Relaxed structures from a DFT study of Ir on Al's site in Al2O3 (R-3c)

They can include metastable forms and reference structures, such as a clean host or a free molecule. Learned potentials proposed many of the starting structures, and made any amorphous part.

A periodic cell (Al31IrO48, charge +2, net moment 2 μB), relaxed in DD-RSH-CAM:
80
Lattice="-4.7595 -8.2436 0 -9.5189 0 0 -4.7595 -2.7479 -8.6638" pbc="T T T"
Al -9.538 -8.206 -8.451
Al -7.163 -4.196 -8.478
Al -11.851 -4.116 -8.459
Al -14.277 -8.25 -8.433
O -13.33 -9.631 -7.586
O -8.589 -9.579 -7.608
O -11.176 -8.382 -7.573
O -15.928 -8.348 -7.589
O -13.542 -6.762 -7.589
O -8.795 -6.75 -7.589
O -10.964 -5.49 -7.591
O -6.193 -5.498 -7.585
O -13.502 -4.255 -7.577
O -8.777 -4.24 -7.59
O -6.37 -2.681 -7.59
O -11.173 -2.619 -7.578
Al -11.875 -6.853 -6.747
Al -7.156 -6.86 -6.745
Al -9.511 -2.771 -6.749
Ir -4.763 -2.76 -6.664
Al -16.563 -9.556 -6.276
Al -14.268 -5.606 -6.266
Al -9.516 -5.496 -6.261
Al -11.989 -9.545 -6.234
O -14.977 -9.732 -5.415
O -10.287 -9.714 -5.385
O -12.645 -8.1 -5.404
O -7.867 -8.141 -5.426
O -15.212 -6.893 -5.41
O -10.445 -6.867 -5.422
O -12.626 -5.602 -5.425
O -7.864 -5.613 -5.421
O -5.471 -4.065 -5.408
O -10.243 -4.005 -5.425
O -12.815 -2.717 -5.423
O -8.04 -2.747 -5.433
Al -9.5 -8.194 -4.557
Al -14.282 -8.241 -4.543
Al -11.863 -4.169 -4.549
Al -7.191 -4.135 -4.547
Al -11.902 -6.879 -4.086
Al -7.128 -6.868 -4.09
Al -9.526 -2.742 -4.092
Al -4.771 -2.737 -3.907
O -10.965 -8.25 -3.258
O -8.782 -6.983 -3.252
O -11.176 -5.389 -3.253
O -6.411 -5.37 -3.259
O -8.601 -4.115 -3.256
O -3.836 -4.127 -3.25
O -11.184 -2.865 -3.269
O -8.794 -1.259 -3.251
O -6.211 -8.244 -3.246
O -13.552 -6.984 -3.243
O -6.425 -2.861 -3.237
O -4.02 -1.252 -3.239
Al -9.52 -5.496 -2.42
Al -4.765 -5.513 -2.41
Al -7.154 -1.359 -2.41
Al -2.359 -1.371 -2.418
Al -14.277 -8.245 -1.92
Al -9.511 -8.241 -1.915
Al -11.901 -4.135 -1.92
Al -7.146 -4.114 -1.917
O -12.623 -8.359 -1.081
O -7.849 -8.362 -1.071
O -10.233 -6.758 -1.086
O -5.497 -6.762 -1.074
O -12.829 -5.5 -1.086
O -8.074 -5.482 -1.093
O -10.251 -4.25 -1.096
O -5.492 -4.238 -1.087
O -7.868 -2.63 -1.08
O -3.114 -2.646 -1.099
O -10.438 -1.386 -1.076
O -5.676 -1.375 -1.089
Al -11.88 -6.868 -0.28
Al -7.161 -6.833 -0.296
Al -9.522 -2.786 -0.285
Al -4.763 -2.753 -0.239

A periodic cell (Al31IrO48, charge +1, net moment 1 μB), relaxed in DD-RSH-CAM:
80
Lattice="-4.7595 -8.2436 0 -9.5189 0 0 -4.7595 -2.7479 -8.6638" pbc="T T T"
Al -14.276 -8.245 -8.43
Al -9.532 -8.213 -8.446
Al -7.156 -4.157 -8.447
Al -11.859 -4.124 -8.448
O -13.362 -9.618 -7.584
O -8.563 -9.549 -7.616
O -11.172 -8.37 -7.577
O -15.919 -8.345 -7.585
O -13.542 -6.77 -7.585
O -8.79 -6.748 -7.588
O -10.964 -5.5 -7.589
O -6.2 -5.496 -7.58
O -13.498 -4.296 -7.613
O -8.794 -4.24 -7.588
O -6.476 -2.652 -7.611
O -11.176 -2.625 -7.58
Al -11.884 -6.866 -6.744
Al -7.146 -6.863 -6.744
Al -9.518 -2.762 -6.745
Ir -4.759 -2.752 -6.677
Al -16.597 -9.574 -6.272
Al -11.962 -9.586 -6.265
Al -14.269 -5.568 -6.27
Al -9.517 -5.497 -6.263
O -14.989 -9.732 -5.413
O -10.287 -9.706 -5.381
O -12.635 -8.119 -5.412
O -7.867 -8.135 -5.421
O -15.206 -6.885 -5.412
O -10.443 -6.867 -5.419
O -12.625 -5.609 -5.42
O -7.866 -5.615 -5.419
O -5.486 -4.061 -5.383
O -10.242 -4.01 -5.42
O -12.782 -2.726 -5.389
O -8.057 -2.749 -5.421
Al -14.277 -8.245 -4.558
Al -9.503 -8.207 -4.558
Al -11.872 -4.154 -4.558
Al -7.177 -4.131 -4.557
Al -11.9 -6.878 -4.092
Al -7.129 -6.869 -4.093
Al -9.523 -2.743 -4.093
Al -4.761 -2.748 -3.96
O -10.968 -8.246 -3.252
O -8.785 -6.982 -3.254
O -11.17 -5.386 -3.255
O -6.411 -5.378 -3.252
O -8.596 -4.121 -3.256
O -11.173 -2.864 -3.254
O -6.211 -8.243 -3.249
O -13.548 -6.986 -3.248
O -3.83 -4.127 -3.242
O -6.416 -2.863 -3.239
O -8.792 -1.259 -3.249
O -4.026 -1.256 -3.241
Al -9.517 -5.497 -2.413
Al -4.757 -5.509 -2.409
Al -7.148 -1.369 -2.409
Al -2.366 -1.369 -2.409
Al -14.277 -8.245 -1.922
Al -9.517 -8.242 -1.92
Al -11.894 -4.125 -1.921
Al -7.14 -4.125 -1.921
O -12.622 -8.359 -1.081
O -7.866 -8.362 -1.092
O -10.242 -6.756 -1.09
O -5.488 -6.759 -1.08
O -12.821 -5.493 -1.095
O -8.065 -5.496 -1.09
O -10.243 -4.242 -1.091
O -5.486 -4.237 -1.086
O -7.861 -2.639 -1.095
O -3.106 -2.639 -1.087
O -10.44 -1.379 -1.081
O -5.679 -1.376 -1.086
Al -11.887 -6.862 -0.267
Al -7.15 -6.865 -0.266
Al -9.513 -2.764 -0.267
Al -4.757 -2.75 -0.238

A periodic cell (Al31IrO48), relaxed in DD-RSH-CAM:
80
Lattice="-4.7595 -8.2436 0 -9.5189 0 0 -4.7595 -2.7479 -8.6638" pbc="T T T"
Al -14.276 -8.245 -8.427
Al -9.523 -8.226 -8.438
Al -11.877 -4.127 -8.438
Al -7.15 -4.137 -8.438
O -13.377 -9.61 -7.583
O -8.528 -9.519 -7.629
O -11.169 -8.361 -7.581
O -15.907 -8.339 -7.583
O -13.543 -6.783 -7.584
O -8.786 -6.744 -7.588
O -10.963 -5.505 -7.589
O -6.209 -5.495 -7.582
O -13.494 -4.342 -7.629
O -8.799 -4.239 -7.588
O -11.172 -2.632 -7.582
O -6.527 -2.629 -7.63
Al -11.892 -6.872 -6.744
Al -7.138 -6.867 -6.744
Al -9.519 -2.752 -6.744
Ir -4.756 -2.749 -6.659
Al -16.63 -9.595 -6.276
Al -11.931 -9.608 -6.276
Al -14.268 -5.532 -6.276
Al -9.517 -5.497 -6.265
O -14.994 -9.732 -5.415
O -10.306 -9.679 -5.351
O -12.632 -8.125 -5.415
O -7.867 -8.132 -5.416
O -15.203 -6.881 -5.415
O -10.443 -6.864 -5.416
O -12.622 -5.611 -5.416
O -7.869 -5.617 -5.417
O -5.501 -4.09 -5.352
O -10.238 -4.013 -5.417
O -8.061 -2.752 -5.416
O -12.743 -2.724 -5.351
Al -14.276 -8.245 -4.569
Al -9.511 -8.215 -4.559
Al -11.873 -4.144 -4.559
Al -7.166 -4.134 -4.559
Al -11.901 -6.875 -4.096
Al -7.131 -6.873 -4.096
Al -9.518 -2.743 -4.096
Al -4.757 -2.749 -4.033
O -6.211 -8.245 -3.251
O -13.548 -6.985 -3.25
O -8.789 -6.98 -3.257
O -11.166 -5.383 -3.257
O -8.595 -4.125 -3.257
O -8.79 -1.259 -3.251
O -10.975 -8.237 -3.24
O -6.415 -5.388 -3.24
O -3.827 -4.122 -3.241
O -11.16 -2.863 -3.24
O -6.41 -2.867 -3.241
O -4.033 -1.257 -3.241
Al -9.516 -5.497 -2.408
Al -4.752 -5.502 -2.409
Al -7.143 -1.377 -2.409
Al -2.375 -1.369 -2.409
Al -14.276 -8.245 -1.917
Al -9.524 -8.244 -1.926
Al -11.892 -4.117 -1.925
Al -7.134 -4.13 -1.926
O -12.623 -8.363 -1.083
O -7.878 -8.36 -1.108
O -10.248 -6.755 -1.091
O -5.483 -6.756 -1.083
O -12.814 -5.485 -1.107
O -8.063 -5.502 -1.091
O -10.239 -4.238 -1.091
O -5.482 -4.238 -1.084
O -7.858 -2.648 -1.108
O -3.107 -2.635 -1.084
O -10.444 -1.375 -1.083
O -5.683 -1.378 -1.084
Al -11.897 -6.859 -0.256
Al -7.147 -6.878 -0.257
Al -9.506 -2.755 -0.256
Al -4.757 -2.749 -0.238

A periodic cell (Al31IrO48, charge -1, net moment 1 μB), relaxed in DD-RSH-CAM:
80
Lattice="-4.7595 -8.2436 0 -9.5189 0 0 -4.7595 -2.7479 -8.6638" pbc="T T T"
Al -14.25 -8.235 -8.423
Al -9.502 -8.214 -8.439
Al -11.876 -4.114 -8.44
Al -7.145 -4.139 -8.443
O -8.409 -9.37 -7.674
O -13.478 -4.38 -7.656
O -6.572 -2.626 -7.661
O -13.375 -9.606 -7.584
O -11.159 -8.354 -7.588
O -15.839 -8.307 -7.58
O -13.531 -6.784 -7.586
O -8.774 -6.718 -7.592
O -10.958 -5.5 -7.592
O -6.208 -5.488 -7.573
O -8.798 -4.23 -7.593
O -11.157 -2.626 -7.593
Al -11.895 -6.87 -6.749
Al -7.119 -6.875 -6.743
Ir -4.768 -2.761 -6.719
Al -9.516 -2.743 -6.747
Al -16.658 -9.607 -6.3
Al -11.906 -9.624 -6.284
Al -9.509 -5.499 -6.27
Al -14.282 -5.48 -6.247
O -14.994 -9.736 -5.42
O -12.628 -8.13 -5.42
O -7.859 -8.132 -5.413
O -15.203 -6.889 -5.41
O -10.437 -6.869 -5.423
O -12.611 -5.616 -5.42
O -7.876 -5.626 -5.406
O -10.231 -4.015 -5.422
O -8.058 -2.758 -5.415
O -12.725 -2.738 -5.357
O -10.32 -9.677 -5.344
O -5.518 -4.22 -5.167
Al -14.275 -8.248 -4.581
Al -9.51 -8.235 -4.57
Al -11.871 -4.138 -4.569
Al -7.174 -4.151 -4.536
Al -11.896 -6.875 -4.105
Al -7.129 -6.879 -4.093
Al -4.774 -2.788 -4.108
Al -9.514 -2.741 -4.104
O -6.206 -8.252 -3.251
O -13.546 -6.984 -3.259
O -8.793 -6.987 -3.261
O -11.15 -5.383 -3.273
O -8.599 -4.129 -3.258
O -8.785 -1.259 -3.255
O -4.04 -1.27 -3.259
O -10.979 -8.235 -3.239
O -6.443 -5.428 -3.169
O -3.805 -4.114 -3.237
O -11.147 -2.858 -3.24
O -6.415 -2.872 -3.228
Al -9.515 -5.5 -2.41
Al -4.74 -5.495 -2.417
Al -7.138 -1.385 -2.411
Al -2.385 -1.369 -2.42
Al -14.27 -8.244 -1.914
Al -9.525 -8.247 -1.944
Al -11.884 -4.103 -1.945
Al -7.123 -4.134 -1.92
O -12.794 -5.465 -1.154
O -12.615 -8.356 -1.088
O -7.882 -8.356 -1.132
O -5.464 -6.758 -1.076
O -10.237 -6.75 -1.104
O -8.063 -5.499 -1.081
O -10.231 -4.23 -1.101
O -5.47 -4.231 -1.08
O -7.851 -2.653 -1.118
O -3.102 -2.626 -1.089
O -10.44 -1.375 -1.086
O -5.677 -1.374 -1.088
Al -7.139 -6.881 -0.262
Al -11.88 -6.822 -0.27
Al -9.494 -2.759 -0.248
Al -4.752 -2.741 -0.238

A periodic cell (Al31IrO48, charge -2), relaxed in DD-RSH-CAM:
80
Lattice="-4.7595 -8.2436 0 -9.5189 0 0 -4.7595 -2.7479 -8.6638" pbc="T T T"
Al -14.232 -8.234 -8.404
Al -9.498 -8.207 -8.426
Al -11.869 -4.096 -8.441
Al -7.14 -4.138 -8.425
O -8.346 -9.25 -7.671
O -13.448 -4.397 -7.709
O -6.587 -2.626 -7.67
O -13.373 -9.614 -7.57
O -11.164 -8.35 -7.577
O -15.791 -8.288 -7.562
O -13.519 -6.789 -7.611
O -8.772 -6.692 -7.576
O -10.959 -5.493 -7.582
O -6.216 -5.488 -7.554
O -8.803 -4.218 -7.581
O -11.155 -2.618 -7.588
Al -11.931 -6.856 -6.748
Al -7.1 -6.887 -6.725
Ir -4.77 -2.847 -6.739
Al -9.524 -2.734 -6.733
Al -16.7 -9.622 -6.303
Al -11.889 -9.642 -6.282
Al -9.515 -5.502 -6.259
Al -14.345 -5.299 -6.182
O -15.007 -9.735 -5.408
O -12.636 -8.131 -5.416
O -7.87 -8.136 -5.392
O -15.222 -6.878 -5.395
O -10.451 -6.874 -5.417
O -12.627 -5.599 -5.416
O -7.898 -5.623 -5.375
O -10.235 -4.014 -5.411
O -12.721 -2.762 -5.353
O -8.067 -2.76 -5.394
O -10.324 -9.703 -5.342
O -5.55 -4.364 -4.863
Al -9.525 -8.259 -4.57
Al -14.291 -8.231 -4.586
Al -11.876 -4.136 -4.557
Al -7.221 -4.15 -4.486
Al -11.909 -6.872 -4.11
Al -7.142 -6.88 -4.069
Al -4.808 -2.829 -4.143
Al -9.529 -2.726 -4.094
O -13.56 -6.975 -3.258
O -11.152 -5.388 -3.273
O -4.053 -1.283 -3.259
O -6.215 -8.257 -3.236
O -10.992 -8.238 -3.24
O -8.814 -6.993 -3.249
O -8.627 -4.127 -3.239
O -3.784 -4.095 -3.201
O -11.149 -2.852 -3.231
O -6.443 -2.862 -3.192
O -8.797 -1.251 -3.246
O -6.514 -5.492 -3.04
Al -9.531 -5.505 -2.393
Al -4.758 -5.481 -2.426
Al -7.152 -1.383 -2.402
Al -2.397 -1.368 -2.41
Al -14.277 -8.243 -1.893
Al -9.532 -8.248 -1.948
Al -11.893 -4.095 -1.937
Al -7.131 -4.14 -1.886
O -12.796 -5.455 -1.171
O -12.609 -8.341 -1.093
O -7.89 -8.35 -1.136
O -10.247 -6.753 -1.103
O -8.084 -5.502 -1.053
O -10.244 -4.226 -1.102
O -5.471 -4.224 -1.057
O -7.854 -2.652 -1.12
O -3.104 -2.616 -1.071
O -10.447 -1.382 -1.078
O -5.676 -1.367 -1.077
O -5.453 -6.761 -1.048
Al -7.134 -6.884 -0.256
Al -11.882 -6.79 -0.263
Al -9.485 -2.776 -0.223
Al -4.753 -2.731 -0.22

A periodic cell (Al31IrO48, charge -3, net moment 1 μB), relaxed in DD-RSH-CAM:
80
Lattice="-4.7595 -8.2436 0 -9.5189 0 0 -4.7595 -2.7479 -8.6638" pbc="T T T"
Al -7.193 -4.112 -8.498
Al -9.519 -8.254 -8.409
Al -14.301 -8.176 -8.402
Al -11.821 -4.127 -8.391
O -8.481 -9.504 -7.655
O -6.723 -2.538 -7.679
O -13.434 -9.536 -7.584
O -15.9 -8.312 -7.588
O -11.177 -8.333 -7.568
O -8.757 -6.767 -7.586
O -13.566 -6.725 -7.559
O -10.868 -5.582 -7.607
O -6.292 -5.516 -7.62
O -8.807 -4.228 -7.595
Ir -4.838 -3.265 -7.602
O -11.117 -2.59 -7.603
O -12.88 -4.427 -7.076
Al -11.904 -6.857 -6.708
Al -7.118 -6.884 -6.731
Al -9.508 -2.705 -6.742
Al -16.755 -9.684 -6.262
Al -9.509 -5.51 -6.278
Al -11.84 -9.63 -6.247
Al -14.196 -5.435 -6.182
O -15.01 -9.741 -5.404
O -12.636 -8.161 -5.392
O -7.881 -8.124 -5.427
O -15.199 -6.866 -5.408
O -10.427 -6.877 -5.411
O -7.883 -5.616 -5.404
O -10.247 -4.031 -5.43
O -8.073 -2.761 -5.415
O -10.326 -9.673 -5.307
O -12.603 -5.73 -5.252
O -5.522 -4.157 -5.216
O -12.721 -2.674 -5.218
Al -9.536 -8.253 -4.576
Al -11.91 -4.131 -4.598
Al -14.296 -8.252 -4.52
Al -7.155 -4.139 -4.54
Al -4.772 -2.755 -4.282
Al -7.153 -6.873 -4.103
Al -9.536 -2.748 -4.104
Al -11.919 -6.895 -4.036
O -6.263 -8.246 -3.302
O -8.807 -6.965 -3.258
O -11.159 -2.917 -3.252
O -4.078 -1.242 -3.254
O -10.982 -8.225 -3.215
O -13.581 -7.015 -3.203
O -11.157 -5.402 -3.223
O -6.468 -5.415 -3.186
O -8.616 -4.122 -3.248
O -3.841 -4.139 -3.239
O -6.444 -2.869 -3.22
O -8.801 -1.279 -3.237
Al -2.426 -1.387 -2.518
Al -9.531 -5.491 -2.394
Al -4.773 -5.502 -2.415
Al -7.149 -1.374 -2.406
Al -11.922 -4.119 -1.963
Al -9.544 -8.248 -1.946
Al -7.145 -4.101 -1.922
Al -14.283 -8.285 -1.712
O -10.596 -1.472 -1.304
O -12.523 -8.323 -1.148
O -7.925 -8.335 -1.142
O -10.239 -6.734 -1.097
O -5.534 -6.727 -1.085
O -12.826 -5.484 -1.119
O -8.089 -5.454 -1.076
O -10.261 -4.218 -1.084
O -5.5 -4.247 -1.083
O -7.885 -2.617 -1.062
O -3.168 -2.649 -1.115
O -5.677 -1.395 -1.075
Al -7.226 -6.838 -0.252
Al -9.592 -2.678 -0.262
Al -11.875 -6.829 -0.234
Al -4.755 -2.782 -0.245

A periodic cell (Al31IrO48, charge -4), relaxed in HSE06:
80
Lattice="-4.7595 -8.2436 0 -9.5189 0 0 -4.7595 -2.7479 -8.6638" pbc="T T T"
Al -7.153 -4.154 -8.453
Al -14.285 -8.178 -8.42
Al -9.53 -8.233 -8.401
Al -11.822 -4.117 -8.4
O -6.451 -5.702 -7.775
O -13.418 -9.539 -7.594
O -8.474 -9.437 -7.637
O -15.868 -8.339 -7.589
O -11.187 -8.322 -7.573
O -8.797 -6.765 -7.59
O -13.568 -6.712 -7.57
O -10.875 -5.582 -7.629
O -8.807 -4.222 -7.605
O -11.1 -2.58 -7.622
O -6.697 -2.544 -7.64
Ir -4.864 -3.391 -7.498
O -12.785 -4.371 -7.002
Al -7.148 -6.93 -6.75
Al -11.905 -6.848 -6.706
Al -9.506 -2.701 -6.748
Al -16.747 -9.676 -6.268
Al -9.507 -5.505 -6.299
Al -11.846 -9.619 -6.235
Al -14.197 -5.44 -6.191
O -7.905 -8.11 -5.456
O -15.012 -9.741 -5.424
O -12.64 -8.158 -5.408
O -10.425 -6.865 -5.421
O -15.205 -6.848 -5.435
O -7.885 -5.601 -5.415
O -10.246 -4.035 -5.447
O -8.067 -2.776 -5.439
O -10.329 -9.666 -5.307
O -12.602 -5.734 -5.269
O -5.512 -4.122 -5.226
O -12.731 -2.638 -5.209
Al -9.539 -8.241 -4.582
Al -11.921 -4.125 -4.633
Al -7.152 -4.131 -4.545
Al -14.301 -8.252 -4.431
Al -4.77 -2.736 -4.247
Al -7.155 -6.864 -4.13
Al -9.534 -2.746 -4.121
Al -11.927 -6.892 -4.045
O -6.33 -8.253 -3.384
O -13.561 -6.97 -3.267
O -8.807 -6.953 -3.269
O -8.609 -4.125 -3.256
O -3.85 -4.138 -3.256
O -11.159 -2.916 -3.275
O -8.762 -1.326 -3.315
O -4.085 -1.23 -3.254
O -10.983 -8.218 -3.225
O -11.155 -5.398 -3.245
O -6.459 -5.415 -3.198
O -6.434 -2.859 -3.218
Al -2.406 -1.358 -2.538
Al -9.534 -5.488 -2.408
Al -4.758 -5.545 -2.434
Al -7.188 -1.356 -2.436
Al -11.923 -4.104 -1.981
Al -9.539 -8.249 -1.946
Al -7.139 -4.088 -1.924
O -10.587 -1.5 -1.332
O -12.477 -8.287 -1.155
O -3.192 -2.635 -1.171
Al -14.255 -8.353 -1.082
O -7.907 -8.326 -1.133
O -10.227 -6.736 -1.104
O -5.534 -6.733 -1.051
O -12.815 -5.474 -1.129
O -8.073 -5.448 -1.078
O -5.498 -4.253 -1.093
O -10.246 -4.24 -1.116
O -7.898 -2.603 -1.056
O -5.675 -1.389 -1.084
Al -4.751 -2.775 -0.265
Al -11.857 -6.795 -0.216
Al -7.232 -6.842 -0.234
Al -9.648 -2.708 -0.197

A periodic cell (Al31IrO48, charge -4), relaxed in DD-RSH-CAM:
80
Lattice="-4.7595 -8.2436 0 -9.5189 0 0 -4.7595 -2.7479 -8.6638" pbc="T T T"
Al -7.183 -4.162 -8.47
Al -14.276 -8.179 -8.419
Al -9.529 -8.234 -8.402
Al -11.811 -4.118 -8.392
O -6.461 -5.692 -7.784
O -6.704 -2.567 -7.655
O -13.415 -9.542 -7.596
O -8.456 -9.427 -7.649
O -15.861 -8.329 -7.603
O -11.185 -8.336 -7.567
O -8.797 -6.765 -7.595
O -13.567 -6.714 -7.564
O -10.87 -5.589 -7.627
O -8.818 -4.224 -7.604
O -11.098 -2.573 -7.616
Ir -4.869 -3.404 -7.463
O -12.782 -4.372 -7.007
Al -7.144 -6.93 -6.764
Al -11.9 -6.857 -6.702
Al -9.507 -2.697 -6.743
Al -16.754 -9.679 -6.27
Al -9.504 -5.505 -6.301
Al -11.844 -9.625 -6.242
Al -14.175 -5.448 -6.176
O -7.902 -8.11 -5.464
O -15.009 -9.745 -5.426
O -12.631 -8.157 -5.413
O -10.422 -6.869 -5.423
O -15.209 -6.845 -5.442
O -7.884 -5.6 -5.414
O -10.244 -4.033 -5.443
O -8.063 -2.775 -5.441
O -10.327 -9.673 -5.306
O -12.584 -5.731 -5.269
O -5.502 -4.123 -5.214
O -12.729 -2.642 -5.207
Al -9.537 -8.242 -4.583
Al -11.911 -4.122 -4.63
Al -7.149 -4.132 -4.542
Al -14.301 -8.248 -4.432
Al -4.766 -2.736 -4.247
Al -7.158 -6.864 -4.142
Al -9.53 -2.742 -4.119
Al -11.926 -6.888 -4.045
O -6.333 -8.251 -3.403
O -13.561 -6.956 -3.292
O -8.812 -6.954 -3.275
O -8.607 -4.125 -3.256
O -3.843 -4.136 -3.252
O -11.157 -2.909 -3.271
O -8.761 -1.323 -3.323
O -4.082 -1.227 -3.26
O -10.984 -8.221 -3.224
O -11.154 -5.392 -3.242
O -6.461 -5.415 -3.2
O -6.438 -2.86 -3.215
Al -2.4 -1.344 -2.544
Al -9.535 -5.487 -2.409
Al -4.757 -5.55 -2.436
Al -7.196 -1.358 -2.428
Al -9.547 -8.25 -1.952
Al -11.928 -4.099 -1.985
Al -7.141 -4.088 -1.925
O -10.611 -1.47 -1.307
O -3.203 -2.635 -1.167
O -12.485 -8.288 -1.143
O -7.926 -8.322 -1.14
O -10.228 -6.731 -1.111
O -12.818 -5.473 -1.135
O -8.074 -5.45 -1.075
O -5.503 -4.259 -1.093
O -10.244 -4.231 -1.115
O -7.902 -2.601 -1.061
O -5.684 -1.391 -1.08
Al -14.251 -8.356 -1.029
O -5.525 -6.742 -1.038
Al -4.76 -2.785 -0.268
Al -7.236 -6.853 -0.234
Al -11.849 -6.788 -0.22
Al -9.661 -2.712 -0.191
